Relaxed structures: TaRu2In

Films of TaRu2In with (110) faces were cut to different thicknesses. Each has the bulk's composition, and bare surfaces. The in-plane lattice was held at the bulk's, and all atoms relaxed.

TaRu2In (Fm-3m), relaxed in BEEF-vdW (VASP):
{"group": "Fm-3m", "cell": {"a": 6.389}, "sites": [["In", "4b", 0, 0, 0.5], ["Ru", "8c", 0.25, 0.25, 0.25], ["Ta", "4a", 0, 0, 0]]}

The (110) surface of TaRu2In (Fm-3m), 4.5 Å film, relaxed in r2SCAN (VASP):
8
Lattice="4.4817 0 0 0 6.3381 0 0 0 15.2277" pbc="T T F"
In 2.241 0 6.072
Ru 0 1.62 6.624
Ru 0 4.718 6.624
Ta 2.241 3.169 6.758
Ta 0 0 8.47
Ru 2.241 1.549 8.604
Ru 2.241 4.789 8.604
In 0 3.169 9.155

The (110) surface of TaRu2In (Fm-3m), 4.5 Å film, relaxed in PBEsol (VASP):
8
Lattice="4.4553 0 0 0 6.3007 0 0 0 15.2277" pbc="T T F"
In 2.228 0 6.077
Ru 0 1.616 6.636
Ru 0 4.685 6.636
Ta 2.228 3.15 6.754
Ta 0 0 8.474
Ru 2.228 1.535 8.592
Ru 2.228 4.766 8.592
In 0 3.15 9.15

The (110) surface of TaRu2In (Fm-3m), 4.5 Å film, relaxed in BEEF-vdW (VASP):
8
Lattice="4.518 0 0 0 6.3894 0 0 0 15.2277" pbc="T T F"
In 2.259 0 6.008
Ru 0 1.651 6.611
Ru 0 4.739 6.611
Ta 2.259 3.195 6.781
Ta 0 0 8.447
Ru 2.259 1.544 8.617
Ru 2.259 4.845 8.617
In 0 3.195 9.22

The (110) surface of TaRu2In (Fm-3m), 6.7 Å film, relaxed in r2SCAN (VASP):
12
Lattice="4.4817 0 0 0 6.3381 0 0 0 17.4555" pbc="T T F"
In 2.241 0 6.065
Ru 0 1.552 6.611
Ru 0 4.786 6.611
Ta 2.241 3.169 6.683
Ta 0 0 8.728
Ru 2.241 1.536 8.728
In 0 3.169 8.728
Ru 2.241 4.802 8.728
Ru 0 1.552 10.845
Ta 2.241 3.169 10.772
Ru 0 4.786 10.845
In 2.241 0 11.391

The (110) surface of TaRu2In (Fm-3m), 6.7 Å film, relaxed in PBEsol (VASP):
12
Lattice="4.4553 0 0 0 6.3007 0 0 0 17.4555" pbc="T T F"
In 2.228 0 6.07
Ru 0 1.538 6.626
Ru 0 4.763 6.626
Ta 2.228 3.15 6.694
Ta 0 0 8.728
Ru 2.228 1.522 8.728
In 0 3.15 8.728
Ru 2.228 4.779 8.728
Ru 0 1.538 10.83
Ta 2.228 3.15 10.761
Ru 0 4.763 10.83
In 2.228 0 11.386

The (110) surface of TaRu2In (Fm-3m), 6.7 Å film, relaxed in BEEF-vdW (VASP):
12
Lattice="4.518 0 0 0 6.3894 0 0 0 17.4555" pbc="T T F"
In 2.259 0 5.994
Ru 0 1.569 6.59
Ru 0 4.82 6.59
Ta 2.259 3.195 6.681
Ta 0 0 8.728
Ru 2.259 1.54 8.728
In 0 3.195 8.728
Ru 2.259 4.85 8.728
Ta 2.259 3.195 10.774
Ru 0 1.569 10.865
Ru 0 4.82 10.865
In 2.259 0 11.462

The (110) surface of TaRu2In (Fm-3m), 8.9 Å film, relaxed in r2SCAN (VASP):
16
Lattice="4.4817 0 0 0 6.3381 0 0 0 19.6832" pbc="T T F"
In 2.241 0 6.07
Ru 0 1.55 6.61
Ta 2.241 3.169 6.644
Ru 0 4.789 6.61
Ta 0 0 8.66
Ru 2.241 1.568 8.663
Ru 2.241 4.77 8.663
In 0 3.169 8.778
In 2.241 0 10.905
Ru 0 1.601 11.021
Ta 2.241 3.169 11.023
Ru 0 4.737 11.021
Ta 0 0 13.039
Ru 2.241 1.619 13.073
Ru 2.241 4.719 13.073
In 0 3.169 13.613

The (110) surface of TaRu2In (Fm-3m), 8.9 Å film, relaxed in PBEsol (VASP):
16
Lattice="4.4553 0 0 0 6.3007 0 0 0 19.6832" pbc="T T F"
In 2.228 0 6.08
Ru 0 1.533 6.635
Ru 0 4.767 6.635
Ta 2.228 3.15 6.656
Ta 0 0 8.678
Ru 2.228 1.557 8.665
Ru 2.228 4.743 8.665
In 0 3.15 8.786
In 2.228 0 10.898
Ru 0 1.593 11.019
Ta 2.228 3.15 11.005
Ru 0 4.708 11.019
Ta 0 0 13.028
Ru 2.228 1.617 13.048
Ru 2.228 4.684 13.048
In 0 3.15 13.603

The (110) surface of TaRu2In (Fm-3m), 8.9 Å film, relaxed in BEEF-vdW (VASP):
16
Lattice="4.518 0 0 0 6.3894 0 0 0 19.6832" pbc="T T F"
In 2.259 0 5.99
Ru 0 1.567 6.581
Ta 2.259 3.195 6.629
Ru 0 4.823 6.581
Ta 0 0 8.643
Ru 2.259 1.577 8.648
Ru 2.259 4.812 8.648
In 0 3.195 8.774
In 2.259 0 10.909
Ru 0 1.617 11.035
Ta 2.259 3.195 11.041
Ru 0 4.772 11.035
Ta 0 0 13.054
Ru 2.259 1.628 13.103
Ru 2.259 4.761 13.103
In 0 3.195 13.693
